Mg4Al3GaS10 (Cm)

This crystal was built from Mg2Ga2S5 (P-3m1) by replacing 75% of the Ga by Al in an ordered pattern.

The geometry is from r2SCAN+D3(BJ) (VASP, 450 eV cutoff) under symmetry constraints. Single-point runs followed with the hybrid HSE06+D3(BJ) (VASP).

Computing times, on virtual CPUs of a shared Intel Xeon server
Method | k-points | One run
r2SCAN+D3(BJ) (VASP) | 5×5×5 | not given
r2SCAN+D3(BJ) (GPAW) | 5×5×5 | 27 min on 8 CPUs
revTPSS (VASP) | 5×5×5 | not given
TM (VASP) | 5×5×5 | not given
HSE06+D3(BJ) (VASP) | 3×3×3 | not given
One run is the wall time to compute the 18-atom cell from scratch, at fixed geometry with those k-points, plus any analysis of its bands, orbitals and charges, which differs between methods.

The formation energy's elemental references include the S8 molecule.

The crystal is monoclinic, Cm (No. 8), with a = 30.957 Å, b = 3.673 Å, c = 6.354 Å, β = 101.8°. Its sites are Mg 2a (0.0495, 0, 0.719), 2a (0.5493, 0, 0.214), 2a (0.9504, 0, 0.284), 2a (0.4503, 0, 0.783); S 2a (0.9999, 0, 0.000), 2a (1/2, 0, 0.500), 2a (0.1972, 0, 0.866), 2a (0.6978, 0, 0.363), 2a (0.8034, 0, 0.136), 2a (0.3033, 0, 0.636), 2a (0.4057, 0, 0.073), 2a (0.9055, 0, 0.573), 2a (0.5947, 0, 0.928), 2a (0.0932, 0, 0.427); Al 2a (0.3347, 0, 0.001), 2a (0.8345, 0, 0.501), 2a (0.6658, 0, 0.000); Ga 2a (0.1649, 0, 0.497).

At 0 K, the machine-learned potential MACE-MPA-0+D3(BJ) finds no imaginary vibration in a supercell of 72 atoms.

Band gap (eV): r2SCAN+D3(BJ) gives 2.09, HSE06+D3(BJ) gives 2.71
Formation energy (eV/atom): r2SCAN+D3(BJ) gives −1.453
Volume per atom (Å³): r2SCAN+D3(BJ) gives 19.64

In r2SCAN+D3(BJ) the gap is direct in this ordered cell; the valence edge is mainly S p; the conduction edge is mainly Ga s and S s.